Relaxed structures: HgSe

In HgSe, a fraction x of the Se atoms was replaced by Te. Every composition used one cell of 8 atoms with 4 of these sites, and the atoms and the lattice relaxed.

HgSe (Pnma), relaxed in BEEF-vdW (VASP):
{"group": "Pnma", "cell": {"a": 9.19, "b": 4.293, "c": 6.616}, "sites": [["Hg", "4c", 0.2141, 0.25, 0.0463], ["Se", "4c", 0.1025, 0.75, 0.2402]]}

HgSe (Pnma), relaxed in LDA (Quantum ESPRESSO):
{"group": "Pnma", "cell": {"a": 8.354, "b": 4.177, "c": 5.935}, "sites": [["Hg", "4c", 0.1986, 0.25, 0.0744], ["Se", "4c", 0.0806, 0.75, 0.2753]]}

HgSe (Pnma), relaxed in r2SCAN+D4 (our DFT code):
{"group": "Pnma", "cell": {"a": 8.484, "b": 4.171, "c": 6.336}, "sites": [["Hg", "4c", 0.2131, 0.25, 0.0661], ["Se", "4c", 0.0895, 0.75, 0.2587]]}

Hg4TeSe3 (Pm), relaxed in rVV10 (our DFT code):
{"group": "Pm", "cell": {"a": 6.29, "b": 4.371, "c": 8.81, "beta": 90.4}, "sites": [["Hg", "1a", 0.5823, 0, 0.7116], ["Hg", "1a", 0.9158, 0, 0.188], ["Hg", "1b", 0.0826, 0.5, 0.8013], ["Hg", "1b", 0.4356, 0.5, 0.2911], ["Se", "1a", 0.2746, 0, 0.9174], ["Se", "1b", 0.7206, 0.5, 0.0729], ["Se", "1b", 0.772, 0.5, 0.5947], ["Te", "1a", 0.2164, 0, 0.423]]}

Hg4TeSe3 (Pm), relaxed in HSE06+D3(BJ) (our DFT code):
{"group": "Pm", "cell": {"a": 6.153, "b": 4.239, "c": 8.464, "beta": 90.29}, "sites": [["Hg", "1a", 0.5842, 0, 0.7146], ["Hg", "1a", 0.914, 0, 0.1914], ["Hg", "1b", 0.0842, 0.5, 0.7973], ["Hg", "1b", 0.4339, 0.5, 0.2882], ["Se", "1a", 0.2707, 0, 0.9155], ["Se", "1b", 0.7248, 0.5, 0.0743], ["Se", "1b", 0.7686, 0.5, 0.5962], ["Te", "1a", 0.2195, 0, 0.4225]]}

Hg2TeSe (Pmn21), relaxed in r2SCAN+D3(BJ) (our DFT code):
{"group": "Pmn2_1", "cell": {"a": 4.357, "b": 8.97, "c": 6.246}, "sites": [["Hg", "2a", 0, 0.0395, 0.4202], ["Hg", "2a", 0, 0.5521, 0.0647], ["Se", "2a", 0, 0.8518, 0.7394], ["Te", "2a", 0, 0.3241, 0.7758]]}

Hg2TeSe (Pmn21), relaxed in rVV10 (our DFT code):
{"group": "Pmn2_1", "cell": {"a": 4.476, "b": 9.1, "c": 6.21}, "sites": [["Hg", "2a", 0, 0.0487, 0.4125], ["Hg", "2a", 0, 0.5601, 0.0714], ["Se", "2a", 0, 0.8446, 0.7249], ["Te", "2a", 0, 0.319, 0.7912]]}

Hg2TeSe (Pmn21), relaxed in BEEF-vdW (VASP):
{"group": "Pmn2_1", "cell": {"a": 4.458, "b": 9.688, "c": 6.587}, "sites": [["Hg", "2a", 0, 0.0356, 0.4353], ["Hg", "2a", 0, 0.5444, 0.0542], ["Se", "2a", 0, 0.8638, 0.7512], ["Te", "2a", 0, 0.3361, 0.7594]]}

Hg2TeSe (Pmn21), relaxed in LDA (Quantum ESPRESSO) (doubtful: it relaxed to a cell whose proportions differ from the given one's by over 8%):
{"group": "Pmn2_1", "cell": {"a": 4.377, "b": 8.841, "c": 5.806}, "sites": [["Hg", "2a", 0, 0.0563, 0.4122], ["Hg", "2a", 0, 0.5682, 0.0685], ["Se", "2a", 0, 0.8424, 0.7213], ["Te", "2a", 0, 0.3157, 0.798]]}

Hg2TeSe (Pmn21), relaxed in r2SCAN+D4 (our DFT code):
{"group": "Pmn2_1", "cell": {"a": 4.36, "b": 9.042, "c": 6.277}, "sites": [["Hg", "2a", 0, 0.0388, 0.4228], ["Hg", "2a", 0, 0.5514, 0.0624], ["Se", "2a", 0, 0.8538, 0.7417], ["Te", "2a", 0, 0.326, 0.7731]]}

Hg2TeSe (Pmn21), relaxed in HSE06+D3(BJ) (our DFT code):
{"group": "Pmn2_1", "cell": {"a": 4.337, "b": 8.714, "c": 6.078}, "sites": [["Hg", "2a", 0, 0.0449, 0.4094], ["Hg", "2a", 0, 0.5573, 0.074], ["Se", "2a", 0, 0.846, 0.7283], ["Te", "2a", 0, 0.3187, 0.7883]]}

Hg4Te3Se (Pm), relaxed in rVV10 (our DFT code):
{"group": "Pm", "cell": {"a": 6.274, "b": 4.556, "c": 9.236, "beta": 90.57}, "sites": [["Hg", "1a", 0.5738, 0, 0.7081], ["Hg", "1a", 0.9218, 0, 0.1875], ["Hg", "1b", 0.0953, 0.5, 0.8114], ["Hg", "1b", 0.4246, 0.5, 0.3016], ["Se", "1a", 0.2777, 0, 0.9144], ["Te", "1a", 0.2157, 0, 0.4197], ["Te", "1b", 0.7105, 0.5, 0.0688], ["Te", "1b", 0.7805, 0.5, 0.5886]]}

Hg4Te3Se (Pm), relaxed in HSE06+D3(BJ) (our DFT code):
{"group": "Pm", "cell": {"a": 6.135, "b": 4.41, "c": 8.834, "beta": 90.53}, "sites": [["Hg", "1a", 0.5769, 0, 0.7109], ["Hg", "1a", 0.9188, 0, 0.1904], ["Hg", "1b", 0.0992, 0.5, 0.808], ["Hg", "1b", 0.4214, 0.5, 0.2995], ["Se", "1a", 0.275, 0, 0.9135], ["Te", "1a", 0.2173, 0, 0.4203], ["Te", "1b", 0.7125, 0.5, 0.0688], ["Te", "1b", 0.7789, 0.5, 0.5885]]}

HgTe (Pnma), relaxed in r2SCAN+D3(BJ) (our DFT code):
{"group": "Pnma", "cell": {"a": 9.252, "b": 4.505, "c": 6.395}, "sites": [["Hg", "4c", 0.2035, 0.25, 0.0748], ["Te", "4c", 0.0866, 0.75, 0.2693]]}

HgTe (Pnma), relaxed in rVV10 (our DFT code):
{"group": "Pnma", "cell": {"a": 9.385, "b": 4.632, "c": 6.334}, "sites": [["Hg", "4c", 0.1951, 0.25, 0.0812], ["Te", "4c", 0.0803, 0.75, 0.2831]]}

HgTe (Pnma), relaxed in BEEF-vdW (VASP):
{"group": "Pnma", "cell": {"a": 9.899, "b": 4.612, "c": 6.674}, "sites": [["Hg", "4c", 0.2071, 0.25, 0.0685], ["Te", "4c", 0.0951, 0.75, 0.2633]]}

HgTe (Pnma), relaxed in r2SCAN+D4 (our DFT code):
{"group": "Pnma", "cell": {"a": 9.326, "b": 4.508, "c": 6.428}, "sites": [["Hg", "4c", 0.2042, 0.25, 0.0725], ["Te", "4c", 0.0886, 0.75, 0.267]]}

HgTe (Pnma), relaxed in HSE06+D3(BJ) (our DFT code):
{"group": "Pnma", "cell": {"a": 8.952, "b": 4.484, "c": 6.194}, "sites": [["Hg", "4c", 0.1979, 0.25, 0.0855], ["Te", "4c", 0.0798, 0.75, 0.282]]}

HgTe (Pnma), relaxed in LDA (CP2K):
{"group": "Pnma", "cell": {"a": 9.169, "b": 4.518, "c": 6.081}, "sites": [["Hg", "4c", 0.1916, 0.25, 0.0739], ["Te", "4c", 0.0799, 0.75, 0.2795]]}
